Relaxed structures: LaY2AlO6

The amount of N in LaY2AlO6 was varied, by putting it in place of one O atom (next to 1 Al, 1 La and 2 Y) in cells of 20 and 10 atoms. In each cell the atoms and the lattice relaxed.

LaY2AlO6 (R3), relaxed in PBEsol (VASP):
{"group": "R3", "cell": {"a": 5.618, "c": 14.652}, "sites": [["Al", "3a", 0, 0, 0.6531], ["La", "3a", 0, 0, 0.1303], ["O", "9b", 0.0429, 0.6978, 0.2553], ["O", "9b", 0.0733, 0.3918, 0.4104], ["Y", "3a", 0, 0, 0.3539], ["Y", "3a", 0, 0, 0.8655]]}

N substituting for O (next to 1 Al, 1 La and 2 Y) in LaY2AlO6 (R3), 8.33% N, spin-polarized, relaxed in r2SCAN (VASP):
20
Lattice="-2.7717 4.9126 0.0429 5.5968 0.0309 -0.0016 -2.7863 1.5413 -9.8873" pbc="T T T"
Al -2.787 4.841 -9.597
O 0.717 1.527 -8.688
O -1.794 3.464 -8.677
O 1.118 4.702 -8.68
Y 2.818 1.6 -7.905
La 0.006 3.222 -6.814
O -1.292 1.485 -6.096
O 2.153 2.958 -6.089
O -0.769 5.248 -6.058
Y -2.762 4.842 -5.24
Al 2.814 1.607 -4.776
O 1.103 1.468 -3.838
O -2.023 3.123 -3.821
O 1.018 5.078 -3.784
Y 0.022 3.231 -2.932
La -2.781 4.914 -1.967
O -0.779 1.916 -1.089
O 1.479 3.295 -1.08
N -0.671 4.618 -1.098
Y 2.801 1.708 -0.233

N substituting for O (next to 1 Al, 1 La and 2 Y) in LaY2AlO6 (R3), 8.33% N, spin-polarized, relaxed in PBEsol (VASP):
20
Lattice="-2.7563 4.8906 0.0452 5.5743 0.0357 -0.0113 -2.7566 1.5372 -9.8068" pbc="T T T"
Al -2.772 4.813 -9.522
O 0.718 1.537 -8.615
O -1.758 3.445 -8.599
O 1.114 4.671 -8.599
Y 2.819 1.598 -7.856
La 0.019 3.212 -6.781
O -1.273 1.483 -6.052
O 2.158 2.955 -6.053
O -0.75 5.229 -6.016
Y -2.734 4.824 -5.206
Al 2.814 1.611 -4.74
O 1.103 1.454 -3.795
O -2.01 3.127 -3.77
O 1.048 5.061 -3.747
Y 0.036 3.23 -2.916
La -2.749 4.896 -1.952
O -0.769 1.908 -1.068
O 1.474 3.288 -1.082
N -0.661 4.598 -1.105
Y 2.786 1.695 -0.257

N substituting for O (next to 1 Al, 1 La and 2 Y) in LaY2AlO6 (R3), 16.7% N, spin-polarized, relaxed in r2SCAN (VASP):
10
Lattice="2.7241 -4.9399 -0.0827 -2.8308 -5.002 -0.0735 0.0442 3.2342 -4.9367" pbc="T T T"
Al -0.045 -3.396 -4.813
O 0.945 -4.793 -3.89
O -1.732 -3.56 -3.893
O 0.707 -1.799 -3.847
Y -0.055 -6.692 -3.104
La -0.012 -0.012 -1.995
N -0.719 -5.294 -1.258
O 1.977 -3.005 -1.17
O -1.343 -1.699 -1.157
Y -0.034 -3.29 -0.338

N substituting for O (next to 1 Al, 1 La and 2 Y) in LaY2AlO6 (R3), 16.7% N, spin-polarized, relaxed in PBEsol (VASP):
10
Lattice="2.7018 -4.9103 -0.088 -2.8272 -4.9832 -0.0605 0.0668 3.2216 -4.9009" pbc="T T T"
Al -0.05 -3.38 -4.773
O 0.963 -4.769 -3.853
O -1.729 -3.558 -3.836
O 0.702 -1.774 -3.804
Y -0.054 -6.647 -3.085
La 0.005 -0.009 -1.985
N -0.716 -5.268 -1.26
O 1.969 -2.985 -1.152
O -1.34 -1.688 -1.15
Y -0.041 -3.282 -0.348
